Relaxed structures: Pd2PSb2Cl

In Pd2PSb2Cl, every Pd atom was replaced by Ni or Pt. Each began in the structure of Pd2PSb2Cl, and the atoms and the lattice relaxed within its symmetry.

Ni2PSb2Cl (P21), relaxed in PBEsol (VASP):
{"group": "P2_1", "cell": {"a": 5.976, "b": 5.864, "c": 6.004, "beta": 95.87}, "sites": [["Cl", "2a", 0.399, 0.3713, 0.0946], ["Ni", "2a", 0.2119, 0.2834, 0.4923], ["Ni", "2a", 0.2583, 0.7339, 0.9834], ["P", "2a", 0.1324, 0.6319, 0.621], ["Sb", "2a", 0.0669, 0.0878, 0.8237], ["Sb", "2a", 0.3741, 0.8917, 0.388]]}

Pt2PSb2Cl (P21), relaxed in PBEsol (VASP):
{"group": "P2_1", "cell": {"a": 6.284, "b": 6.121, "c": 6.363, "beta": 99.32}, "sites": [["Cl", "2a", 0.3979, 0.3509, 0.0758], ["P", "2a", 0.1448, 0.6456, 0.6217], ["Pt", "2a", 0.209, 0.2899, 0.5014], ["Pt", "2a", 0.2471, 0.7366, 0.9991], ["Sb", "2a", 0.0609, 0.0822, 0.8237], ["Sb", "2a", 0.3684, 0.8948, 0.4035]]}

Pt2PSb2Cl (P21), held on the lattice of Pd2PSb2Cl, relaxed in r2SCAN (VASP):
{"group": "P2_1", "cell": {"a": 6.325, "b": 6.261, "c": 6.342, "beta": 97.26}, "sites": [["Cl", "2a", 0.0882, 0.6544, 0.393], ["P", "2a", 0.3899, 0.8618, 0.8663], ["Pt", "2a", 0.0126, 0.7544, 0.7707], ["Pt", "2a", 0.4886, 0.2252, 0.7794], ["Sb", "2a", 0.1436, 0.3846, 0.9005], ["Sb", "2a", 0.3973, 0.1196, 0.3627]]}

Pt2PSb2Cl (P21), held on the lattice of Pd2PSb2Cl, relaxed in PBEsol (VASP):
{"group": "P2_1", "cell": {"a": 6.254, "b": 6.168, "c": 6.261, "beta": 96.82}, "sites": [["Cl", "2a", 0.3878, 0.3458, 0.0764], ["P", "2a", 0.1413, 0.6456, 0.6204], ["Pt", "2a", 0.2123, 0.29, 0.4987], ["Pt", "2a", 0.2484, 0.7401, 0.9949], ["Sb", "2a", 0.0663, 0.0854, 0.8255], ["Sb", "2a", 0.3689, 0.8931, 0.3984]]}
